Trigonal TaV5CN5 from first principles

This crystal was modelled from TaNb5CN5 (P3m1; itself made from NbN by substitution) by replacing Nb by V.

Method
The DFT code relaxed the cell in r2SCAN, with the DFT code's soft PAW datasets, plane waves to 500 eV, Gaussian smearing of 0.1 eV. A copy was also relaxed with the machine-learned potential PET-OMAD-S.

Computing times, on virtual CPUs of a shared Intel Xeon (Granite Rapids) server
Method | k-points | One run
r2SCAN | 11×11×2 | 2.3 min on 1 CPU
PET-OMAD-S | n/a | under 1 s on 1 CPU
One run is the wall time to compute the 12-atom cell from scratch, at fixed geometry with those k-points, plus any analysis of its bands, orbitals and charges, which differs between methods.

A machine-learned potential finds that this structure, once disturbed, distorts and gains at least 9 meV per atom. The formation energy's elemental references include diamond-cubic C. The density of states is a broadened average over interpolated bands, and can be 20% or more from the value at the Fermi level itself.

Structure
The crystal is trigonal (P3m1). Its primitive cell in extended XYZ format, in Å:
12
Lattice="2.941 0 0 -1.4705 2.547 0 0 0 14.4927" pbc="T T T"
C 1.471 0.849 4.866
N 0 0 0.127
N 0 1.698 2.477
N 0 0 7.263
N 0 1.698 9.588
N 1.471 0.849 11.936
V 1.471 0.849 1.299
V 0 0 3.747
V 0 1.698 5.984
V 1.471 0.849 8.453
V 0 0 10.685
Ta 0 1.698 13.285

Stability
At 0 K, PET-OMAD-S finds it unstable, with imaginary vibration in a supercell of 48 atoms (down to 203i cm⁻¹).

Properties
Method | Formation energy (eV/atom) | Volume per atom (Å³) | Bulk modulus (GPa) | Density of states within 0.4 eV of E_F (states/eV per atom)
r2SCAN | −1.022 | 9.05 | n/a | 0.71
PET-OMAD-S | −1.082 | 8.89 | 289 | n/a

It has no band gap in r2SCAN, and the states at the Fermi level are mainly V d.